YMn2B2 (I4/mmm)

The starting structure is a calculated one from the Open Quantum Materials Database.

Method
The geometry is from PBEsol (our DFT code, 420 eV cutoff) under symmetry constraints. Single-point runs followed with the hybrid HSE06 (our DFT code) and r2SCAN (VASP). Values from the machine-learned potential PET-OMat-S follow a separate relaxation.

Computing times, on virtual CPUs of a shared AMD EPYC server
Method | k-points | One run
PBEsol (our DFT code) | 10×10×10 | 31 s on 1 CPU
r2SCAN (VASP) | 10×10×10 | not given
r2SCAN-L (VASP) | 10×10×10 | not given
mBEEF (VASP) | 10×10×10 | not given
HSE06 (our DFT code) | 10×10×10 | 88 s on 8 CPUs
PET-OMat-S | n/a | under 1 s on 1 CPU
PBEsol+DMFT (w2dynamics) | 10×10×10 | not given
One run is the wall time to compute the 5-atom cell from scratch, at fixed geometry with those k-points, plus any analysis of its bands, orbitals and charges, which differs between methods. DMFT's k-points and times are for primitive cells, which can have fewer atoms, and one run covers its bands and all the iterations of its loop.

The formation energy's elemental references include antiferromagnetic fcc Mn. HSE06 tends to make a metal's bands too wide and its moments too large, so a GGA is often nearer to measurement. The density of states is a broadened average over interpolated bands, and can be 20% or more from the value at the Fermi level itself. Bulk YMn2B2 was computed with parallel spins. At its relaxed geometry under PBEsol, the lower of two antiparallel starts ends within 15 meV per magnetic atom, so the true order is left open.

Structure
The crystal is tetragonal (I4/mmm). Its primitive cell in POSCAR format:
YMn2B2
1.0
-3.4282 0 0
0 3.4282 0
1.7141 -1.7141 -4.9092
B Mn Y
2 2 1
Direct
0.6241 0.6241 0.2482
0.3759 0.3759 0.7518
0.75 0.25 0.5
0.25 0.75 0.5
0 0 0

Stability
At 0 K, PBEsol finds no imaginary vibration at the zone centre.

Properties
Property | Method and value
Formation energy (eV/atom) | PBEsol gives −0.405, PET-OMat-S gives −0.371
Spin moment per atom (μB) | PBEsol gives 0.31, HSE06 gives 0.93, r2SCAN gives 0.67
Volume per atom (Å³) | PBEsol gives 11.54, PET-OMat-S gives 11.98
Bulk modulus (GPa) | PBEsol gives 115, PET-OMat-S gives 84
Density of states at E_F (states/eV per atom) | PBEsol gives 0.68, HSE06 gives 0.34, r2SCAN gives 0.53
Shear modulus (GPa) | PBEsol gives 86, PET-OMat-S gives 86
Highest phonon at Γ (cm⁻¹) | PBEsol gives 569, PET-OMat-S gives 532

It has no band gap in PBEsol, and the states at the Fermi level are mainly Mn d. It has none in HSE06 either. Dynamical mean-field theory (PBEsol+DMFT in w2dynamics; U = 6 eV and J = 0.76 eV on Mn d) describes the paramagnet at 600 K. Such results depend on U and J. The paramagnet is a metal whose quasiparticles are damped, so its mass enhancement is rough. It has a mass enhancement of 2.1 and unscreened d moments of up to 0.9 μB.